Relaxed structures: RhGe2

In RhGe2, every Ge atom was replaced by Al, Si or In. Each began in the structure of RhGe2, and the atoms and the lattice relaxed within its symmetry.

RhGe2 (Fm-3m), relaxed in AM05 (VASP):
{"group": "Fm-3m", "cell": {"a": 5.857}, "sites": [["Ge", "8c", 0.25, 0.25, 0.25], ["Rh", "4a", 0, 0, 0]]}

RhGe2 (Fm-3m), relaxed in rMS-RPBEl (VASP):
{"group": "Fm-3m", "cell": {"a": 5.898}, "sites": [["Ge", "8c", 0.25, 0.25, 0.25], ["Rh", "4a", 0, 0, 0]]}

RhAl2 (Fm-3m), relaxed in rMS-RPBEl (VASP):
{"group": "Fm-3m", "cell": {"a": 5.857}, "sites": [["Al", "8c", 0.25, 0.25, 0.25], ["Rh", "4a", 0, 0, 0]]}

RhAl2 (Fm-3m), relaxed in HSE06 (VASP):
{"group": "Fm-3m", "cell": {"a": 5.819}, "sites": [["Al", "8c", 0.25, 0.25, 0.25], ["Rh", "4a", 0, 0, 0]]}

RhSi2 (Fm-3m), relaxed in PBEsol (Quantum ESPRESSO):
{"group": "Fm-3m", "cell": {"a": 5.635}, "sites": [["Rh", "4a", 0, 0, 0], ["Si", "8c", 0.25, 0.25, 0.25]]}

RhSi2 (Fm-3m), relaxed in rSCAN (GPAW):
{"group": "Fm-3m", "cell": {"a": 5.661}, "sites": [["Rh", "4a", 0, 0, 0], ["Si", "8c", 0.25, 0.25, 0.25]]}

RhSi2 (Fm-3m), relaxed in rMS-RPBEl (VASP):
{"group": "Fm-3m", "cell": {"a": 5.656}, "sites": [["Rh", "4a", 0, 0, 0], ["Si", "8c", 0.25, 0.25, 0.25]]}

RhSi2 (Fm-3m), relaxed in HSE06 (VASP):
{"group": "Fm-3m", "cell": {"a": 5.616}, "sites": [["Rh", "4a", 0, 0, 0], ["Si", "8c", 0.25, 0.25, 0.25]]}

RhIn2 (Fm-3m), relaxed in rSCAN (GPAW):
{"group": "Fm-3m", "cell": {"a": 6.327}, "sites": [["In", "8c", 0.25, 0.25, 0.25], ["Rh", "4a", 0, 0, 0]]}

RhIn2 (Fm-3m), relaxed in rMS-RPBEl (VASP):
{"group": "Fm-3m", "cell": {"a": 6.336}, "sites": [["In", "8c", 0.25, 0.25, 0.25], ["Rh", "4a", 0, 0, 0]]}

RhSi2 (Fm-3m), held on the lattice of RhGe2, relaxed in r2SCAN (VASP):
{"group": "Fm-3m", "cell": {"a": 5.886}, "sites": [["Rh", "4a", 0, 0, 0], ["Si", "8c", 0.25, 0.25, 0.25]]}

RhSi2 (Fm-3m), held on the lattice of RhGe2, relaxed in PBEsol (Quantum ESPRESSO):
{"group": "Fm-3m", "cell": {"a": 5.865}, "sites": [["Rh", "4a", 0, 0, 0], ["Si", "8c", 0.25, 0.25, 0.25]]}

RhSi2 (Fm-3m), held on the lattice of RhGe2, relaxed in rSCAN (GPAW):
{"group": "Fm-3m", "cell": {"a": 5.887}, "sites": [["Rh", "4a", 0, 0, 0], ["Si", "8c", 0.25, 0.25, 0.25]]}

RhSi2 (Fm-3m), held on the lattice of RhGe2, relaxed in rMS-RPBEl (VASP):
{"group": "Fm-3m", "cell": {"a": 5.898}, "sites": [["Rh", "4a", 0, 0, 0], ["Si", "8c", 0.25, 0.25, 0.25]]}

RhSi2 (Fm-3m), held on the lattice of RhGe2, relaxed in HSE06 (VASP):
{"group": "Fm-3m", "cell": {"a": 5.87}, "sites": [["Rh", "4a", 0, 0, 0], ["Si", "8c", 0.25, 0.25, 0.25]]}
